Relaxed structures: NbTi3O8

In NbTi3O8, a fraction x of the Ti atoms was replaced by Ta. Every composition used one cell of 12 atoms with 3 of these sites, and the atoms and the lattice relaxed.

NbTaTi2O8 (C2/m), spin-polarized, relaxed in PBEsol (VASP):
{"group": "C2/m", "cell": {"a": 9.448, "b": 5.95, "c": 4.723, "beta": 91.1}, "sites": [["Nb", "2b", 0, 0.5, 0], ["O", "4i", 0.1513, 0.5, 0.3036], ["O", "4i", 0.1516, 0, 0.3016], ["O", "8j", 0.1017, 0.2473, 0.7963], ["Ta", "2a", 0, 0, 0], ["Ti", "4f", 0.25, 0.25, 0.5]]}
